Relaxed structures: YSc2N

Films of YSc2N with (11-20) faces were cut to different thicknesses. Each has the bulk's composition, and bare surfaces. Indices refer to the conventional cell of the ordered crystal (R-3m). The in-plane lattice was held at the bulk's, and all atoms relaxed.

The (11-20) surface of YSc2N (R-3m), 4.9 Å film, relaxed in r2SCAN:
12
Lattice="8.6844 -0.0044 0 -1.2374 5.5479 0 0 0 16.2381" pbc="T T F"
Y -0.619 2.774 6.383
Sc 2.817 1.323 6.561
Sc 4.63 4.221 6.561
N 4.342 -0.002 6.687
Y 0 0 8.119
Sc 5.375 1.265 8.119
N 3.724 2.772 8.119
Sc 2.072 4.279 8.119
N 4.342 -0.002 9.551
Sc 2.817 1.323 9.678
Sc 4.63 4.221 9.678
Y -0.619 2.774 9.855

The (11-20) surface of YSc2N (R-3m), 4.9 Å film, relaxed in PBEsol:
12
Lattice="8.5876 -0.0001 0 -1.2209 5.474 0 0 0 16.2381" pbc="T T F"
Y -0.61 2.737 6.432
Sc 2.792 1.348 6.578
Sc 4.575 4.126 6.578
N 4.294 0 6.685
Y 0 0 8.119
Sc 5.325 1.231 8.119
N 3.683 2.737 8.119
Sc 2.042 4.243 8.119
N 4.294 0 9.554
Sc 2.792 1.348 9.661
Sc 4.575 4.126 9.661
Y -0.61 2.737 9.806

The (11-20) surface of YSc2N (R-3m), 6.5 Å film, relaxed in r2SCAN:
16
Lattice="8.6844 -0.0044 0 -1.2374 5.5479 0 0 0 17.8571" pbc="T T F"
Y -0.619 2.774 6.289
Sc 2.855 1.344 6.544
Sc 4.592 4.2 6.544
N 4.342 -0.002 6.787
N 3.724 2.772 7.945
Y 0 0 8.093
Sc 5.383 1.233 8.198
Sc 2.064 4.31 8.198
Sc 2.683 1.536 9.659
Sc 4.764 4.007 9.659
Y -0.619 2.774 9.765
N 4.342 -0.002 9.912
N 3.724 2.772 11.07
Sc 5.211 1.426 11.313
Sc 2.236 4.118 11.313
Y 0 0 11.568

The (11-20) surface of YSc2N (R-3m), 6.5 Å film, relaxed in PBEsol:
16
Lattice="8.5876 -0.0001 0 -1.2209 5.474 0 0 0 17.8571" pbc="T T F"
Y -0.61 2.737 6.377
Sc 2.821 1.349 6.562
Sc 4.546 4.125 6.562
N 4.294 0 6.772
N 3.683 2.737 7.98
Y 0 0 8.118
Sc 5.323 1.206 8.207
Sc 2.043 4.268 8.207
Sc 2.654 1.531 9.65
Y -0.61 2.737 9.739
Sc 4.713 3.943 9.65
N 4.294 0 9.877
N 3.683 2.737 11.085
Sc 5.156 1.388 11.295
Sc 2.211 4.086 11.295
Y 0 0 11.48

The (11-20) surface of YSc2N (R-3m), 8.1 Å film, relaxed in r2SCAN:
20
Lattice="8.6844 -0.0044 0 -1.2374 5.5479 0 0 0 19.4762" pbc="T T F"
Y -0.619 2.774 6.212
Sc 2.854 1.358 6.526
Sc 4.593 4.186 6.526
N 4.342 -0.002 6.73
Y 0 0 7.995
N 3.724 2.772 7.97
Sc 5.354 1.223 8.167
Sc 2.093 4.321 8.167
N 4.342 -0.002 9.738
Sc 2.733 1.583 9.738
Y -0.619 2.774 9.738
Sc 4.714 3.96 9.738
Sc 5.354 1.223 11.309
Sc 2.093 4.321 11.309
Y 0 0 11.481
N 3.724 2.772 11.506
N 4.342 -0.002 12.746
Sc 2.854 1.358 12.95
Sc 4.593 4.186 12.95
Y -0.619 2.774 13.264

The (11-20) surface of YSc2N (R-3m), 8.1 Å film, relaxed in PBEsol:
20
Lattice="8.5876 -0.0001 0 -1.2209 5.474 0 0 0 19.4762" pbc="T T F"
Y -0.61 2.737 6.325
Sc 2.813 1.357 6.567
Sc 4.553 4.117 6.567
N 4.294 0 6.738
N 3.683 2.737 8.011
Y 0 0 8.053
Sc 5.303 1.205 8.182
Sc 2.064 4.269 8.182
N 4.294 0 9.738
Sc 2.7 1.557 9.738
Y -0.61 2.737 9.738
Sc 4.667 3.917 9.738
Sc 5.303 1.205 11.295
Sc 2.064 4.269 11.295
Y 0 0 11.424
N 3.683 2.737 11.465
N 4.294 0 12.738
Sc 2.813 1.357 12.909
Sc 4.553 4.117 12.909
Y -0.61 2.737 13.151

The (11-20) surface of YSc2N (R-3m), 9.7 Å film, relaxed in r2SCAN:
24
Lattice="8.6844 -0.0044 0 -1.2374 5.5479 0 0 0 21.0952" pbc="T T F"
Y -0.619 2.774 6.174
Sc 2.856 1.362 6.524
Sc 4.591 4.182 6.524
N 4.342 -0.002 6.741
Y 0 0 7.972
N 3.724 2.772 7.968
Sc 5.362 1.217 8.17
Sc 2.085 4.327 8.17
Y -0.619 2.774 9.621
Sc 2.745 1.577 9.725
Sc 4.702 3.967 9.725
N 4.342 -0.002 9.755
N 3.724 2.772 11.341
Sc 5.32 1.193 11.371
Sc 2.127 4.351 11.371
Y 0 0 11.474
Sc 2.703 1.553 12.926
Sc 4.744 3.991 12.926
N 4.342 -0.002 13.128
Y -0.619 2.774 13.124
N 3.724 2.772 14.354
Sc 5.21 1.408 14.571
Sc 2.237 4.136 14.571
Y 0 0 14.921

The (11-20) surface of YSc2N (R-3m), 9.7 Å film, relaxed in PBEsol:
24
Lattice="8.5876 -0.0001 0 -1.2209 5.474 0 0 0 21.0952" pbc="T T F"
Y -0.61 2.737 6.302
Sc 2.815 1.358 6.574
Sc 4.552 4.116 6.574
N 4.294 0 6.759
Y 0 0 8.037
N 3.683 2.737 8.017
Sc 5.31 1.2 8.197
Sc 2.056 4.274 8.197
Sc 2.709 1.553 9.728
Y -0.61 2.737 9.651
Sc 4.657 3.921 9.728
N 4.294 0 9.764
N 3.683 2.737 11.331
Y 0 0 11.444
Sc 5.268 1.184 11.367
Sc 2.099 4.29 11.367
Sc 2.667 1.537 12.899
Sc 4.7 3.937 12.899
N 4.294 0 13.078
Y -0.61 2.737 13.058
N 3.683 2.737 14.336
Sc 5.162 1.379 14.521
Sc 2.204 4.095 14.521
Y 0 0 14.793
